Relaxed structures: Sn2Si5Ge

In Sn2Si5Ge, one Ge atom in 4 was replaced by Al, P or In. All runs used one cell of 32 atoms, in which the atoms and the lattice relaxed.

Sn2Si5Ge (P3m1), relaxed in PBE (GPAW):
{"group": "P3m1", "cell": {"a": 4.094, "c": 13.484}, "sites": [["Ge", "1a", 0, 0, 0.3983], ["Si", "1a", 0, 0, 0.1102], ["Si", "1a", 0, 0, 0.578], ["Si", "1b", "1/3", "2/3", 0.1632], ["Si", "1b", "1/3", "2/3", 0.3409], ["Si", "1c", "2/3", "1/3", 0.8438], ["Sn", "1a", 0, 0, 0.9158], ["Sn", "1c", "2/3", "1/3", 0.6498]]}

Sn2Si5Ge (P3m1), relaxed in LAK (VASP):
{"group": "P3m1", "cell": {"a": 4.1, "c": 13.542}, "sites": [["Ge", "1a", 0, 0, 0.6009], ["Si", "1a", 0, 0, 0.4224], ["Si", "1a", 0, 0, 0.8899], ["Si", "1b", "1/3", "2/3", 0.6593], ["Si", "1b", "1/3", "2/3", 0.836], ["Si", "1c", "2/3", "1/3", 0.1563], ["Sn", "1a", 0, 0, 0.0847], ["Sn", "1c", "2/3", "1/3", 0.3505]]}

Al substituting for Ge in Sn2Si5Ge (P3m1), 1 in 4, relaxed in PBE (GPAW):
{"group": "P3m1", "cell": {"a": 8.171, "c": 13.557}, "sites": [["Al", "1a", 0, 0, 0.3975], ["Ge", "3d", 0.0035, 0.5018, 0.3963], ["Si", "1a", 0, 0, 0.1112], ["Si", "1a", 0, 0, 0.5771], ["Si", "1b", "1/3", "2/3", 0.8426], ["Si", "1c", "2/3", "1/3", 0.1637], ["Si", "1c", "2/3", "1/3", 0.3413], ["Si", "3d", 0.0006, 0.5003, 0.1103], ["Si", "3d", 0.1662, 0.3325, 0.3409], ["Si", "3d", 0.1675, 0.335, 0.1643], ["Si", "3d", 0.3342, 0.1671, 0.8437], ["Si", "3d", 0.5006, 0.0012, 0.5757], ["Sn", "1a", 0, 0, 0.9174], ["Sn", "1b", "1/3", "2/3", 0.6494], ["Sn", "3d", 0.0003, 0.5002, 0.9173], ["Sn", "3d", 0.3321, 0.166, 0.6514]]}

P substituting for Ge in Sn2Si5Ge (P3m1), 1 in 4, relaxed in PBE (GPAW):
{"group": "P3m1", "cell": {"a": 8.19, "c": 13.37}, "sites": [["Ge", "3d", 0.5008, 0.0015, 0.3987], ["P", "1a", 0, 0, 0.3943], ["Si", "1a", 0, 0, 0.1126], ["Si", "1a", 0, 0, 0.5689], ["Si", "1b", "1/3", "2/3", 0.8458], ["Si", "1c", "2/3", "1/3", 0.1634], ["Si", "1c", "2/3", "1/3", 0.3414], ["Si", "3d", 0.0012, 0.5006, 0.5787], ["Si", "3d", 0.1656, 0.3312, 0.3422], ["Si", "3d", 0.1661, 0.3321, 0.1638], ["Si", "3d", 0.3311, 0.1656, 0.8432], ["Si", "3d", 0.5002, 0.0004, 0.1123], ["Sn", "1a", 0, 0, 0.9174], ["Sn", "1b", "1/3", "2/3", 0.6512], ["Sn", "3d", 0.3316, 0.1658, 0.6471], ["Sn", "3d", 0.5005, 0.001, 0.9158]]}

In substituting for Ge in Sn2Si5Ge (P3m1), 1 in 4, relaxed in PBE (GPAW):
{"group": "P3m1", "cell": {"a": 8.203, "c": 13.602}, "sites": [["Ge", "3d", 0.0028, 0.5014, 0.3967], ["In", "1a", 0, 0, 0.3998], ["Si", "1a", 0, 0, 0.1107], ["Si", "1a", 0, 0, 0.5866], ["Si", "1b", "1/3", "2/3", 0.8427], ["Si", "1c", "2/3", "1/3", 0.1627], ["Si", "1c", "2/3", "1/3", 0.3401], ["Si", "3d", 0.0005, 0.5002, 0.1091], ["Si", "3d", 0.1682, 0.3364, 0.1628], ["Si", "3d", 0.1713, 0.3426, 0.338], ["Si", "3d", 0.3353, 0.1677, 0.8447], ["Si", "3d", 0.5003, 0.0005, 0.5761], ["Sn", "1a", 0, 0, 0.9165], ["Sn", "1b", "1/3", "2/3", 0.6494], ["Sn", "3d", 0.0006, 0.5003, 0.9169], ["Sn", "3d", 0.3357, 0.1678, 0.6528]]}

In substituting for Ge in Sn2Si5Ge (P3m1), 1 in 4, relaxed in LAK (VASP):
{"group": "P3m1", "cell": {"a": 8.228, "c": 13.659}, "sites": [["Ge", "3d", 0.0028, 0.5014, 0.3966], ["In", "1a", 0, 0, 0.4001], ["Si", "1a", 0, 0, 0.1112], ["Si", "1a", 0, 0, 0.5873], ["Si", "1b", "1/3", "2/3", 0.8431], ["Si", "1c", "2/3", "1/3", 0.1634], ["Si", "1c", "2/3", "1/3", 0.3395], ["Si", "3d", 0.0005, 0.5002, 0.1094], ["Si", "3d", 0.1684, 0.3369, 0.1634], ["Si", "3d", 0.1723, 0.3447, 0.3372], ["Si", "3d", 0.3354, 0.1677, 0.8448], ["Si", "3d", 0.5001, 0.0002, 0.5755], ["Sn", "1a", 0, 0, 0.9167], ["Sn", "1b", "1/3", "2/3", 0.6493], ["Sn", "3d", 0.0004, 0.5002, 0.917], ["Sn", "3d", 0.3362, 0.1681, 0.6525]]}
